Relaxed structures: C

In a sheet of pure C, one C atom in 32 was replaced by F or P. All runs used one cell of 32 atoms, in which the atoms and the in-plane lattice relaxed.

F substituting for C in a sheet of C, 1 in 32, relaxed in PBEsol (GPAW):
32
Lattice="9.834 -0.1716 0 -5.0656 8.4307 0 0 0 13" pbc="T T F"
C -1.246 6.225 6.239
C -3.717 6.341 6.223
C -2.45 6.921 6.178
C -2.582 8.307 6.223
C 1.139 0.338 6.318
C 3.678 0.597 6.29
C -1.254 4.826 6.329
C 6.091 4.775 6.29
C -0.039 6.932 6.329
C 5.045 7.103 6.318
C 1.111 1.841 6.433
C 3.625 1.996 6.358
C 2.364 2.643 6.377
C 4.838 2.713 6.414
C -0.025 4.095 6.404
C 2.418 4.11 6.39
C 4.852 4.121 6.358
C -2.513 4.219 6.352
C 1.199 4.813 6.356
C 3.661 4.89 6.377
C 1.21 6.233 6.404
C 3.73 6.376 6.433
C -0.142 8.326 6.352
C 6.065 2.004 6.543
C 6.107 0.609 6.559
C -0.05 2.691 6.59
C 7.295 2.666 6.559
C 2.413 6.957 6.59
C 7.31 -0.091 6.841
C 8.502 1.974 6.841
C 8.36 0.679 7.311
F 9.233 0.175 8.183
